Relaxed structures: V3W2Al

One point defect at a time was put into V3W2Al: V-on-Al antisite; W-on-Al antisite. The perfect cell has 24 atoms. Its lattice was held, and the atoms relaxed.

A neutral V-on-Al antisite in V3W2Al (P4/mmm), 24-atom cell, relaxed in r2SCAN:
{"group": "I4/mmm", "cell": {"a": 6.246, "c": 17.725}, "sites": [["Al", "2b", 0, 0, 0.5], ["Al", "4c", 0, 0.5, 0], ["V", "2a", 0, 0, 0], ["V", "8f", 0.25, 0.25, 0.25], ["V", "16m", 0.2455, 0.2455, 0.0842], ["W", "4e", 0, 0, 0.1676], ["W", "4e", 0, 0, 0.3386], ["W", "8g", 0, 0.5, 0.1635]]}

A neutral V-on-Al antisite in V3W2Al (P4/mmm), 24-atom cell, relaxed in PBEsol:
{"group": "I4/mmm", "cell": {"a": 6.208, "c": 17.656}, "sites": [["Al", "2b", 0, 0, 0.5], ["Al", "4c", 0, 0.5, 0], ["V", "2a", 0, 0, 0], ["V", "8f", 0.25, 0.25, 0.25], ["V", "16m", 0.2449, 0.2449, 0.0843], ["W", "4e", 0, 0, 0.1675], ["W", "4e", 0, 0, 0.3386], ["W", "8g", 0, 0.5, 0.1636]]}

A neutral W-on-Al antisite in V3W2Al (P4/mmm), 24-atom cell, relaxed in r2SCAN:
{"group": "I4/mmm", "cell": {"a": 6.246, "c": 17.725}, "sites": [["Al", "2b", 0, 0, 0.5], ["Al", "4c", 0, 0.5, 0], ["V", "8f", 0.25, 0.25, 0.25], ["V", "16m", 0.2472, 0.2472, 0.0848], ["W", "2a", 0, 0, 0], ["W", "4e", 0, 0, 0.1688], ["W", "4e", 0, 0, 0.3382], ["W", "8g", 0, 0.5, 0.1637]]}

A neutral W-on-Al antisite in V3W2Al (P4/mmm), 24-atom cell, relaxed in PBEsol:
{"group": "I4/mmm", "cell": {"a": 6.208, "c": 17.656}, "sites": [["Al", "2b", 0, 0, 0.5], ["Al", "4c", 0, 0.5, 0], ["V", "8f", 0.25, 0.25, 0.25], ["V", "16m", 0.2468, 0.2468, 0.085], ["W", "2a", 0, 0, 0], ["W", "4e", 0, 0, 0.1686], ["W", "4e", 0, 0, 0.338], ["W", "8g", 0, 0.5, 0.1638]]}
